Relaxed structures: CsCrP2Se7

Hydrostatic pressure was applied to CsCrP2Se7. The atoms and the lattice relaxed at each pressure.

CsCrP2Se7 (C2), at 0.5 GPa, spin-polarized, relaxed in PBE (VASP):
{"group": "C2", "cell": {"a": 9.194, "b": 10.2, "c": 7.171, "beta": 97.72}, "sites": [["Cr", "2b", 0, 0.5142, 0.5], ["Cs", "2a", 0, 0.0842, 0], ["P", "4c", 0.2024, 0.8614, 0.5712], ["Se", "2b", 0, 0.9978, 0.5], ["Se", "4c", 0.147, 0.6805, 0.7141], ["Se", "4c", 0.1539, 0.4894, 0.2342], ["Se", "4c", 0.1739, 0.3457, 0.6721]]}

CsCrP2Se7 (C2), at 1 GPa, spin-polarized, relaxed in PBE (VASP):
{"group": "C2", "cell": {"a": 9.159, "b": 10.105, "c": 7.012, "beta": 97.93}, "sites": [["Cr", "2b", 0, 0.5132, 0.5], ["Cs", "2a", 0, 0.0858, 0], ["P", "4c", 0.2018, 0.8615, 0.5738], ["Se", "2b", 0, 0.0003, 0.5], ["Se", "4c", 0.1441, 0.6809, 0.7218], ["Se", "4c", 0.1526, 0.4898, 0.2274], ["Se", "4c", 0.1758, 0.3433, 0.6753]]}

CsCrP2Se7 (C2), at 1.5 GPa, spin-polarized, relaxed in PBE (VASP):
{"group": "C2", "cell": {"a": 9.129, "b": 10.025, "c": 6.886, "beta": 98.03}, "sites": [["Cr", "2b", 0, 0.5121, 0.5], ["Cs", "2a", 0, 0.0896, 0], ["P", "4c", 0.2011, 0.8613, 0.5758], ["Se", "2b", 0, 0.0023, 0.5], ["Se", "4c", 0.1415, 0.681, 0.728], ["Se", "4c", 0.1518, 0.4897, 0.2218], ["Se", "4c", 0.1774, 0.3412, 0.678]]}

CsCrP2Se7 (C2), at 2 GPa, spin-polarized, relaxed in PBE (VASP):
{"group": "C2", "cell": {"a": 9.098, "b": 9.953, "c": 6.791, "beta": 98.16}, "sites": [["Cr", "2b", 0, 0.5111, 0.5], ["Cs", "2a", 0, 0.0922, 0], ["P", "4c", 0.2005, 0.8612, 0.5774], ["Se", "2b", 0, 0.0043, 0.5], ["Se", "4c", 0.1391, 0.6812, 0.7331], ["Se", "4c", 0.1509, 0.4895, 0.2172], ["Se", "4c", 0.1789, 0.3395, 0.6801]]}
